Relaxed structures: Sr4TeSe3

In Sr4TeSe3, every Sr atom was replaced by Ca or Ba. Each began in the structure of Sr4TeSe3, and the atoms and the lattice relaxed within its symmetry.

Sr4TeSe3 (R-3m), relaxed in r2SCAN+D3(BJ)-ATM+SOC:
{"group": "R-3m", "cell": {"a": 4.485, "c": 44.063}, "sites": [["Se", "3a", 0, 0, 0], ["Se", "6c", 0, 0, 0.2526], ["Sr", "6c", 0, 0, 0.1211], ["Sr", "6c", 0, 0, 0.3737], ["Te", "3b", 0, 0, 0.5]]}

Ca4TeSe3 (R-3m), relaxed in PBEsol:
{"group": "R-3m", "cell": {"a": 4.22, "c": 41.479}, "sites": [["Ca", "6c", 0, 0, 0.1208], ["Ca", "6c", 0, 0, 0.3736], ["Se", "3a", 0, 0, 0], ["Se", "6c", 0, 0, 0.2527], ["Te", "3b", 0, 0, 0.5]]}

Ca4TeSe3 (R-3m), relaxed in r2SCAN+D3(BJ)-ATM+SOC:
{"group": "R-3m", "cell": {"a": 4.248, "c": 41.736}, "sites": [["Ca", "6c", 0, 0, 0.1208], ["Ca", "6c", 0, 0, 0.3736], ["Se", "3a", 0, 0, 0], ["Se", "6c", 0, 0, 0.2527], ["Te", "3b", 0, 0, 0.5]]}

Ba4TeSe3 (R-3m), relaxed in PBEsol:
{"group": "R-3m", "cell": {"a": 4.694, "c": 46.127}, "sites": [["Ba", "6c", 0, 0, 0.1212], ["Ba", "6c", 0, 0, 0.3738], ["Se", "3a", 0, 0, 0], ["Se", "6c", 0, 0, 0.2525], ["Te", "3b", 0, 0, 0.5]]}

Ba4TeSe3 (R-3m), relaxed in r2SCAN+D3(BJ)-ATM+SOC:
{"group": "R-3m", "cell": {"a": 4.746, "c": 46.608}, "sites": [["Ba", "6c", 0, 0, 0.1212], ["Ba", "6c", 0, 0, 0.3737], ["Se", "3a", 0, 0, 0], ["Se", "6c", 0, 0, 0.2525], ["Te", "3b", 0, 0, 0.5]]}

Ca4TeSe3 (R-3m), held on the lattice of Sr4TeSe3, relaxed in r2SCAN:
{"group": "R-3m", "cell": {"a": 4.508, "c": 44.287}, "sites": [["Ca", "6c", 0, 0, 0.1212], ["Ca", "6c", 0, 0, 0.3737], ["Se", "3a", 0, 0, 0], ["Se", "6c", 0, 0, 0.2525], ["Te", "3b", 0, 0, 0.5]]}

Ca4TeSe3 (R-3m), held on the lattice of Sr4TeSe3, relaxed in PBEsol:
{"group": "R-3m", "cell": {"a": 4.449, "c": 43.724}, "sites": [["Ca", "6c", 0, 0, 0.1211], ["Ca", "6c", 0, 0, 0.3737], ["Se", "3a", 0, 0, 0], ["Se", "6c", 0, 0, 0.2525], ["Te", "3b", 0, 0, 0.5]]}

Ca4TeSe3 (R-3m), held on the lattice of Sr4TeSe3, relaxed in r2SCAN+D3(BJ)-ATM+SOC:
{"group": "R-3m", "cell": {"a": 4.485, "c": 44.064}, "sites": [["Ca", "6c", 0, 0, 0.1211], ["Ca", "6c", 0, 0, 0.3737], ["Se", "3a", 0, 0, 0], ["Se", "6c", 0, 0, 0.2526], ["Te", "3b", 0, 0, 0.5]]}
